Relaxed structures: Hf2SnS6

Sheets with different numbers of (001) layers were taken from layered Hf2SnS6, stacked as in the bulk. Indices refer to the conventional cell of the ordered crystal (C2/m). On the hexagonal axes of the simpler crystal in which Sn and Hf aren't told apart, (001) is of the type {0001}. Each sheet stands free in vacuum, and its atoms and in-plane lattice relaxed.

Hf2SnS6 (C2/m), relaxed in optB88-vdW (CP2K):
{"group": "C2/m", "cell": {"a": 19.217, "b": 3.664, "c": 5.863, "beta": 90.93}, "sites": [["Hf", "4i", 0.169, 0, 0.9772], ["S", "4i", 0.0601, 0, 0.2443], ["S", "4i", 0.1136, 0.5, 0.7375], ["S", "4i", 0.2194, 0.5, 0.2402], ["Sn", "2b", 0, 0.5, 0]]}

A sheet of Hf2SnS6 (C2/m), 1 layer, relaxed in optB88-vdW (CP2K):
9
Lattice="9.7582 -0.0009 0 -0.6857 3.5942 0 0 0 16.0823" pbc="T T F"
S 1.805 2.207 6.46
S 7.942 3.378 6.629
S 5.345 1.02 6.657
Hf 3.187 0.608 7.844
Sn -0.343 1.797 8.041
Hf 5.885 2.985 8.238
S 3.728 2.574 9.426
S 1.131 0.216 9.453
S 7.267 1.386 9.623

A sheet of Hf2SnS6 (C2/m), 2 layers, relaxed in optB88-vdW (CP2K):
18
Lattice="9.7662 -0.0002 0 -0.686 3.5957 0 0 0 21.9488" pbc="T T F"
S 1.813 2.209 6.455
S 5.33 1.017 6.622
S 7.957 3.381 6.596
Hf 3.186 0.608 7.851
Sn -0.34 1.798 8.017
Hf 5.889 2.987 8.184
S 1.119 0.213 9.442
S 3.749 2.579 9.417
S 7.265 1.386 9.579
S 1.73 2.193 12.37
S 5.246 1.001 12.532
S 7.876 3.366 12.507
Hf 3.106 0.593 13.765
Sn 9.336 1.781 13.932
Hf 5.809 2.971 14.098
S 3.665 2.563 15.327
S 1.038 0.198 15.352
S 7.182 1.37 15.493
